Relaxed structures: FeCo2Ni

In FeCo2Ni, every Ni atom was replaced by Mn or Pd. Each began in the structure of FeCo2Ni, and the atoms and the lattice relaxed within its symmetry.

FeCo2Pd (P4/mmm), held on the lattice of FeCo2Ni, spin-polarized, relaxed in PBEsol (VASP):
{"group": "P4/mmm", "cell": {"a": 3.477, "c": 3.502}, "sites": [["Co", "2e", 0, 0.5, 0.5], ["Fe", "1a", 0, 0, 0], ["Pd", "1c", 0.5, 0.5, 0]]}
